Relaxed structures: NbCrP

The amount of Zr in NbCrP was varied, by putting it in place of one Nb atom in cells of 24 and 12 atoms. In each cell the atoms and the lattice relaxed.

Zr substituting for Nb in NbCrP (Pnma), 12.5% Zr, spin-polarized, relaxed in PBE (doubtful: the cells may differ in a second way, such as a distortion that only some of them made, so their differences needn't come from the stated change):
24
Lattice="0 -7.0472 0 6.3098 -3.5236 -0.0131 -0.0152 3.5236 7.4189" pbc="T T T"
Cr 0.879 -2.643 0.408
Cr 0.901 -6.166 0.477
P 4.858 -6.166 0.997
P 4.856 -2.643 0.955
Nb 2.955 -7.899 1.283
Nb 2.955 -4.434 1.283
Nb 6.114 -7.951 2.422
Nb 6.114 -4.382 2.422
P 1.662 -2.643 2.613
P 1.733 -6.166 2.838
Cr 4.056 -2.643 3.227
Cr 4.045 -6.166 3.272
Cr 2.252 -4.224 4.146
Cr 2.252 -1.062 4.146
P 4.614 -4.377 4.668
P 4.614 -0.908 4.668
Nb 0.177 -2.643 4.986
Nb 0.183 0.881 4.978
Zr 3.314 0.881 6.094
Nb 3.355 -2.643 6.151
P 1.42 -4.376 6.443
P 1.42 -0.91 6.443
Cr 5.404 -4.383 6.974
Cr 5.404 -0.902 6.974

Zr substituting for Nb in NbCrP (Pnma), 25% Zr, spin-polarized, relaxed in PBE (doubtful: the cell's symmetry or starting geometry may have kept it from a lower structure):
12
Lattice="0 -3.5651 0 -6.304 0 0.0238 0.0276 0 -7.434" pbc="T T T"
Cr -5.393 -2.674 -6.965
P -1.424 -2.674 -6.431
Nb -3.323 -0.891 -6.107
Nb -0.171 -0.891 -5.001
P -4.583 -2.674 -4.674
Cr -2.226 -2.674 -4.171
Cr -4.048 -0.891 -3.269
P -1.668 -0.891 -2.757
Nb -6.103 -2.674 -2.422
Zr -2.952 -2.674 -1.284
P -4.884 -0.891 -0.961
Cr -0.882 -0.891 -0.419
